Relaxed structures: CdS

Biaxial strain was applied to CdS in the (001) plane. Positive strain is tensile. The atoms and the rest of the lattice relaxed, so that the only stress is the imposed one.

CdS (F-43m), -0.5% biaxial strain in the (001) plane, relaxed in PBE (VASP):
{"group": "I-4m2", "cell": {"a": 4.174, "c": 5.974}, "sites": [["Cd", "2a", 0, 0, 0], ["S", "2d", 0, 0.5, 0.75]]}

CdS (F-43m), -1% biaxial strain in the (001) plane, relaxed in PBE (VASP):
{"group": "I-4m2", "cell": {"a": 4.153, "c": 6.015}, "sites": [["Cd", "2a", 0, 0, 0], ["S", "2d", 0, 0.5, 0.75]]}

CdS (F-43m), -1.5% biaxial strain in the (001) plane, relaxed in PBE (VASP):
{"group": "I-4m2", "cell": {"a": 4.132, "c": 6.056}, "sites": [["Cd", "2a", 0, 0, 0], ["S", "2d", 0, 0.5, 0.75]]}

CdS (F-43m), -1.5% biaxial strain in the (001) plane, other dimensions held, relaxed in PBE (VASP):
{"group": "I-4m2", "cell": {"a": 4.132, "c": 5.932}, "sites": [["Cd", "2a", 0, 0, 0], ["S", "2d", 0, 0.5, 0.75]]}
